Relaxed structures: In3GaN4

One point defect at a time was put into In3GaN4: In-on-Ga antisite; O interstitial. The perfect cell has 32 atoms. Its lattice was held, and the atoms relaxed.

In3GaN4 (P63mc), relaxed in LDA (Quantum ESPRESSO):
{"group": "P6_3mc", "cell": {"a": 6.817, "c": 5.529}, "sites": [["Ga", "2b", "1/3", "2/3", 0.0006], ["In", "6c", 0.1694, 0.3388, 0.5015], ["N", "2b", "1/3", "2/3", 0.6523], ["N", "6c", 0.1767, 0.3533, 0.1142]]}

A neutral In-on-Ga antisite in In3GaN4 (P63mc), 32-atom cell, relaxed in LDA (Quantum ESPRESSO):
{"group": "P3m1", "cell": {"a": 6.817, "c": 11.058}, "sites": [["Ga", "1a", 0, 0, 0.7504], ["Ga", "1c", "2/3", "1/3", 0.4991], ["Ga", "1c", "2/3", "1/3", 0.9999], ["In", "1a", 0, 0, 0.2487], ["In", "3d", 0.1657, 0.3314, 0.9954], ["In", "3d", 0.1658, 0.3316, 0.503], ["In", "3d", 0.5026, 0.0053, 0.2494], ["In", "3d", 0.5037, 0.0073, 0.7493], ["N", "1a", 0, 0, 0.4379], ["N", "1a", 0, 0, 0.9247], ["N", "1c", "2/3", "1/3", 0.1743], ["N", "1c", "2/3", "1/3", 0.6725], ["N", "3d", 0.1572, 0.3144, 0.6956], ["N", "3d", 0.1674, 0.3349, 0.1868], ["N", "3d", 0.5098, 0.0196, 0.4431], ["N", "3d", 0.5112, 0.0225, 0.9414]]}

A neutral O interstitial in In3GaN4 (P63mc), 32-atom cell, relaxed in LDA (Quantum ESPRESSO):
33
Lattice="3.4085 0 5.9037 -6.817 0 0 0 -11.0583 0" pbc="T T T"
In -5.056 -8.2 1.015
In -1.761 -8.2 1.015
N -4.985 -5.007 1.018
N -1.832 -5.007 1.018
In -4.992 -2.866 0.971
In -1.825 -2.866 0.971
N -4.959 -10.323 1.09
N -1.858 -10.323 1.09
O 0 -1.465 1.233
Ga -3.408 -11.028 2.019
In 0 -10.653 2.043
Ga -3.408 -5.562 1.99
In 0 -5.493 1.993
N -3.408 -1.911 1.984
N 0 -7.681 2.119
N -3.408 -7.462 2.057
N 0 -2.73 2.089
N -3.408 -4.873 3.812
N -3.408 -10.49 3.899
In -3.408 -8.357 3.948
In -3.408 -2.734 3.936
Ga 0 -8.28 3.989
N 0 -4.743 3.958
Ga 0 -2.824 3.993
N 0 -10.22 4.055
N -1.614 -7.675 4.868
N 1.614 -7.675 4.868
In -1.693 -5.553 4.875
In 1.693 -5.553 4.875
N -1.578 -2.159 4.868
N 1.578 -2.159 4.868
In -1.68 -0.028 5.011
In 1.68 -0.028 5.011
